Tetragonal Ca4PSe2Cl from first principles

This crystal was derived from Ca4AsSe2Cl (I4/mmm) by replacing As by P.

How was it computed?
We optimised the atoms and lattice with plane-wave HSE06 in VASP, keeping the symmetry. For comparison we relaxed it with r2SCAN (VASP), the machine-learned potential MACE-MPA-0 and SCAN+rVV10 (VASP).

Computing times, on virtual CPUs of a shared AMD EPYC server
Method | k-points | One run
HSE06 (VASP) | 2×2×2 | 7.7 min on 1 CPU
r2SCAN (VASP) | 6×6×6 | 3.4 min on 2 CPUs
SCAN+rVV10 (VASP) | 6×6×6 | 4 min on 4 CPUs
MACE-MPA-0 | n/a | under 1 s on 1 CPU
One run is the wall time to compute the 8-atom cell from scratch, at fixed geometry with those k-points, plus any analysis of its bands, orbitals and charges, which differs between methods. Semilocal runs correct the energies, forces and stresses of HSE06 (VASP) for a coarse k-mesh, and a single run's time leaves them out.

The formation energy's elemental references include orthorhombic P. SCAN+rVV10 is the meta-GGA SCAN with nonlocal correlation for dispersion forces. SCAN+rVV10 typically makes a semiconductor's gap 0.8 eV too narrow. The HSE06 k-mesh is coarse, which can put its gap about 0.1 eV off.

Where are the atoms?
data_Ca4PSe2Cl
_symmetry_space_group_name_H-M 'I4/mmm'
_symmetry_Int_Tables_number 139
_cell_length_a 5.848
_cell_length_b 5.848
_cell_length_c 12.042
_cell_angle_alpha 90
_cell_angle_beta 90
_cell_angle_gamma 90
loop_
_atom_site_label
_atom_site_fract_x
_atom_site_fract_y
_atom_site_fract_z
Cl1 0 0 0.5
Ca1 0 0.5 0
Ca2 0 0 0.2303
P1 0 0 0
Se1 0 0.5 0.25

What does the calculation predict?
Property | HSE06 | r2SCAN | MACE-MPA-0 | SCAN+rVV10
Band gap (eV) | 2.47 | 1.91 | n/a | 1.85
Formation energy (eV/atom) | −2.000 | −2.123 | −1.862 | −2.124
Volume per atom (Å³) | 25.74 | 25.66 | 26.11 | 25.33
Bulk modulus (GPa) | 46 | 47 | 44 | n/a
Shear modulus (GPa) | 31 | 33 | 28 | n/a
Debye temperature from elasticity (K) | 355 | 362 | 339 | n/a

In HSE06 the gap is nearly direct; the valence edge is mainly P p; the conduction edge is mainly Ca d.

What is known of its stability?
At 0 K, MACE-MPA-0 finds no imaginary vibration in a supercell of 64 atoms.